Relaxed structures: CdSnO2

In CdSnO2, every Cd atom was replaced by Mg or Zn. Each began in the structure of CdSnO2, and the atoms and the lattice relaxed within its symmetry.

MgSnO2 (P4mm), held on the lattice of CdSnO2, relaxed in PBE+D3(BJ) (VASP) (doubtful):
{"group": "P4mm", "cell": {"a": 3.968, "c": 4.326}, "sites": [["Mg", "1a", 0, 0, 0.1363], ["O", "2c", 0, 0.5, 0.0365], ["Sn", "1b", 0.5, 0.5, 0.7907]]}
